Computed properties of MgZnCd2STe3 (Pm)

MgZnCd2STe3 was built from MgZn3STe3 (Pm; itself made from ZnTe by substitution) by replacing 66.7% of the Zn by Cd in an ordered pattern.

How was it computed?
The geometry is from HSE06 (our DFT code, 420 eV cutoff) under symmetry constraints. Single-point runs followed with G0W0@r2SCAN (VASP).

Computing times, on virtual CPUs of a shared AMD EPYC server
Method | k-points | One run
HSE06 (our DFT code) | 3×5×3 | 74 s on 2 CPUs
r2SCAN (our DFT code) | 4×6×4 | 1.7 min on 1 CPU
G0W0@r2SCAN (VASP) | 2×3×2 | not given
evGW@r2SCAN (VASP) | 2×2×2 | not given
One run is the wall time to compute the 8-atom cell from scratch, at fixed geometry with those k-points, plus any analysis of its bands, orbitals and charges, which differs between methods. Semilocal runs correct the energies, forces and stresses of HSE06 (our DFT code) for a coarse k-mesh, and a single run's time leaves them out.

The G0W0@r2SCAN gap is rough, as its basis and k-mesh aren't fully converged. Spin-orbit coupling is left out of the properties listed below, though the crystal holds Te. The formation energy's elemental references include the S8 molecule.

What does the calculation predict?
Method | Band gap (eV) | Formation energy (eV/atom) | Volume per atom (Å³)
HSE06 | 1.35 | −0.746 | 30.55
G0W0@r2SCAN | 1.56 | n/a | n/a

In HSE06 the gap is direct. evGW@r2SCAN tends to overestimate gaps. The self-consistent evGW@r2SCAN in the program VASP gives a band gap of 1.77 eV. Local-orbital PBEsol in the program GPAW disagrees on the band gap, giving 0.43 eV. PBEsol in our DFT code disagrees on the band gap, giving 0.45 eV.

What is known of its stability?
At 0 K, HSE06 finds no imaginary vibration at the zone centre. Its HSE06 energy of mixing from MgZn3STe3 and MgCd3STe3 in the Pm structure is +4 meV/atom.

Where are the atoms?
data_MgZnCd2STe3
_symmetry_space_group_name_H-M 'Pm'
_symmetry_Int_Tables_number 6
_cell_length_a 7.611
_cell_length_b 4.431
_cell_length_c 7.68
_cell_angle_alpha 90
_cell_angle_beta 109.34
_cell_angle_gamma 90
loop_
_atom_site_label
_atom_site_fract_x
_atom_site_fract_y
_atom_site_fract_z
Mg1 0.735 0.5 0.7149
S1 0.6116 0.5 0.372
Cd1 0.7363 0 0.262
Zn1 0.2756 0.5 0.2626
Cd2 0.2496 0 0.7531
Te1 0.1357 0 0.3678
Te2 0.635 0 0.8738
Te3 0.1211 0.5 0.8937